Cs2OsO2Br4 (C2/m)

This crystal was modelled from Cs2OsO2F4 (C2/m) by replacing F by Br.

Our DFT code relaxed the cell in r2SCAN, with our DFT code's soft PAW datasets, plane waves to 500 eV, Gaussian smearing of 0.02 eV. A copy was also relaxed with the hybrid HSE06 (our DFT code) and PBEsol (our DFT code).

Computing times, on virtual CPUs of a shared AMD EPYC server
Method | k-points | One run
r2SCAN (our DFT code) | 5×5×5 | 81 s on 1 CPU
PBEsol (our DFT code) | 5×5×5 | 55 s on 1 CPU
r2SCAN+D3(BJ)-ATM (our DFT code) | 5×5×5 | 47 s on 1 CPU
r2SCANh (our DFT code) | 3×3×3 | 59 s on 2 CPUs
HSE06 (our DFT code) | 3×3×3 | 70 s on 1 CPU
One run is the wall time to compute the 9-atom cell from scratch, at fixed geometry with those k-points, plus any analysis of its bands, orbitals and charges, which differs between methods. Semilocal runs correct the energies, forces and stresses of r2SCANh (our DFT code) and HSE06 (our DFT code) for a coarse k-mesh, and a single run's time leaves them out.

An atom moved by 1.1 Å as the cell relaxed, so its bonds may not be those that it was built with. The cell's proportions changed by 107% as it relaxed. Spin-orbit coupling is left out of the properties listed below, though the crystal holds Os. The formation energy's elemental references include the Br2 molecule. The HSE06 k-mesh is coarse, which can put its gap about 0.05 eV off.

data_Cs2OsO2Br4
_symmetry_space_group_name_H-M 'C2/m'
_symmetry_Int_Tables_number 12
_cell_length_a 12.71
_cell_length_b 7.628
_cell_length_c 7.624
_cell_angle_alpha 90
_cell_angle_beta 126.33
_cell_angle_gamma 90
loop_
_atom_site_label
_atom_site_fract_x
_atom_site_fract_y
_atom_site_fract_z
O1 0.1667 0 0.125
Br1 0.0284 0.2372 0.2636
Cs1 0.7502 0 0.2042
Os1 0 0 0

Os has 4 Br at 2.57 and 2 O at 1.73 Å.

Property | r2SCAN | HSE06 | PBEsol
Band gap (eV) | 2.00 | 3.13 | 1.59
Formation energy (eV/atom) | −1.391 | −1.242 | −1.268
Volume per atom (Å³) | 33.08 | 34.68 | 31.76
Harmonic-mean electron mass (m_e) | 1.155 | 0.960 | 1.404
Harmonic-mean hole mass (m_e) | 2.79 | 3.18 | 2.55

In r2SCAN the gap is direct; the valence edge is mainly Br p and Os d. In VASP, PBEsol gives a harmonic-mean electron mass of 2.586 m_e (while in our DFT code it gives 1.404 m_e).

At 0 K, r2SCAN finds a vibration that is very soft or unstable.